Crystal record: In3Cu5O4 (Pm)

The starting structure is that of Cu2O (Pn-3m), with 3/8 of the Cu replaced by In in one ordered arrangement.

How was it computed?
We optimised the atoms and lattice with plane-wave PBEsol in VASP, keeping the symmetry.

Computing times, on virtual CPUs of a shared server
Method | k-points | One run
PBEsol (VASP) | 7×5×7 | 4 min on 6 CPUs
SCAN (VASP) | 7×5×7 | 7.4 min on 16 CPUs
One run is the wall time to compute the 12-atom cell from scratch, at fixed geometry with those k-points, plus any analysis of its bands, orbitals and charges, which differs between methods.

A machine-learned potential finds that this structure, once disturbed, distorts and gains at least 23 meV per atom. The density of states is a broadened average over interpolated bands, and can be 20% or more from the value at the Fermi level itself.

What does the calculation predict?
Method | Formation energy (eV/atom) | Volume per atom (Å³) | Density of states within 0.4 eV of E_F (states/eV per atom)
PBEsol | −0.447 | 15.24 | 0.12

It has no band gap in PBEsol. Local-orbital PBE in the program CP2K disagrees on the volume per atom, giving 16.80 Å³. The machine-learned potential SevenNet-l3i5 has no result, as it relaxes the crystal to another structure.

Where are the atoms?
The crystal is monoclinic (Pm). Its primitive cell in fractional coordinates:
a, b, c = 5.192, 6.625, 5.687 Å; α, β, γ = 90°, 69.17°, 90°
O 0.5169 0 0.4118
O 0.8039 0 0.8298
O 0.5259 0.5 0.1184
O 0.0428 0.5 0.7804
Cu 0.1716 0 0.6484
Cu 0.7409 0.2741 0.9341
Cu 0.2825 0.5 0.4529
Cu 0.7409 0.7259 0.9341
Cu 0.2884 0.5 0.9414
In 0.7835 0.741 0.424
In 0.7835 0.259 0.424
In 0.3191 0 0.1007